Relaxed structures: CeNiB4

One point defect at a time was put into CeNiB4: B vacancy (4-fold site); Ni-on-B antisite (3-fold site). The perfect cell has 24 atoms. Its lattice was held, and the atoms relaxed.

CeNiB4 (I4/mmm), relaxed in r2SCAN:
{"group": "I4/mmm", "cell": {"a": 7.599, "c": 8.572}, "sites": [["B", "16l", 0.1116, 0.2752, 0.5], ["B", "16m", 0.2338, 0.2338, 0.1525], ["Ce", "4d", 0, 0.5, 0.25], ["Ce", "4e", 0, 0, 0.2985], ["Ni", "8i", 0, 0.2268, 0]]}

A neutral B vacancy (4-fold site) in CeNiB4 (I4/mmm), 24-atom cell, relaxed in r2SCAN:
23
Lattice="-3.7996 3.7996 4.2862 3.7996 -3.7996 4.2862 3.7996 3.7996 -4.2862" pbc="T T T"
B 1.793 1.709 -1.271
B 1.788 5.806 -1.328
Ni 0.026 1.728 0
B 2.959 1.665 0
B 4.657 1.7 0
B 1.658 4.754 0
B 1.793 1.709 1.271
B 1.788 5.806 1.328
Ce 3.801 0.019 2.135
Ce 0.002 3.819 2.151
Ce 0.009 0.025 2.557
B 2.039 -2.017 2.985
B 1.995 2.02 2.956
B 2.109 -0.85 4.286
B 2.082 0.853 4.286
B -0.847 2.117 4.286
B 0.838 2.099 4.286
Ni 3.777 2.075 4.286
Ni -2.094 3.783 4.286
Ni 2.075 3.795 4.286
B 2.039 -2.017 5.588
B 1.995 2.02 5.616
Ce 0.009 0.025 6.015

A neutral B vacancy (4-fold site) in CeNiB4 (I4/mmm), 24-atom cell, relaxed in PBEsol:
23
Lattice="-3.7721 3.7721 4.2647 3.7721 -3.7721 4.2647 3.7721 3.7721 -4.2647" pbc="T T T"
B 1.769 1.721 -1.257
B 1.761 5.75 -1.316
Ni 0.032 1.741 0
B 2.945 1.651 0
B 4.626 1.683 0
B 1.655 4.661 0
B 1.769 1.721 1.257
B 1.761 5.75 1.316
Ce 3.762 0.021 2.107
Ce -0.01 3.793 2.158
Ce 0.016 0.027 2.551
B 1.987 2.02 2.938
B 2.03 -2.007 2.967
B 2.093 -0.839 4.265
B 2.068 0.851 4.265
Ni 3.758 2.039 4.265
B -0.846 2.089 4.265
B 0.831 2.092 4.265
Ni -2.085 3.76 4.265
Ni 2.074 3.771 4.265
B 2.03 -2.007 5.563
B 1.987 2.02 5.591
Ce 0.016 0.027 5.978

A neutral Ni-on-B antisite (3-fold site) in CeNiB4 (I4/mmm), 24-atom cell, relaxed in r2SCAN:
24
Lattice="-3.7996 3.7996 4.2862 3.7996 -3.7996 4.2862 3.7996 3.7996 -4.2862" pbc="T T T"
Ce 3.782 3.782 -1.725
B 1.757 1.757 -1.306
B 2.971 1.702 -0.084
B 1.702 2.971 -0.084
B 4.654 1.696 -0.026
B 1.696 4.654 -0.026
Ni 5.87 0.015 0.06
Ni 0.015 5.87 0.06
Ni 1.715 1.715 1.449
Ce 3.815 -0.007 2.147
Ce -0.007 3.815 2.147
B 2.015 -2.013 2.948
B -2.013 2.015 2.948
B 2.155 2.155 3.206
Ni 3.763 -2.081 4.176
Ni -2.081 3.763 4.176
B 2.083 -0.852 4.269
B 2.088 0.824 4.33
B -0.852 2.083 4.269
B 0.824 2.088 4.33
B 2.023 -2.022 5.577
B -2.022 2.023 5.577
B 2.024 2.024 5.59
Ce 0.018 0.018 5.998

A neutral Ni-on-B antisite (3-fold site) in CeNiB4 (I4/mmm), 24-atom cell, relaxed in PBEsol:
24
Lattice="-3.7721 3.7721 4.2647 3.7721 -3.7721 4.2647 3.7721 3.7721 -4.2647" pbc="T T T"
Ce 3.742 3.742 -1.699
B 1.736 1.736 -1.308
B 5.773 1.767 -1.33
B 1.767 5.773 -1.33
B 2.942 1.681 -0.08
B 1.681 2.942 -0.08
B 4.615 1.684 -0.02
B 1.684 4.615 -0.02
Ni 5.828 0.021 0.063
Ni 0.021 5.828 0.063
Ni 1.693 1.693 1.457
Ce 3.789 -0.008 2.135
Ce -0.008 3.789 2.135
B 2.161 2.161 3.188
Ni 3.736 -2.066 4.151
B 2.069 -0.843 4.246
B -0.843 2.069 4.246
Ni -2.066 3.736 4.151
B 2.078 0.821 4.298
B 0.821 2.078 4.298
B 2.014 -2.009 5.552
B -2.009 2.014 5.552
B 2.019 2.019 5.561
Ce 0.022 0.022 5.949
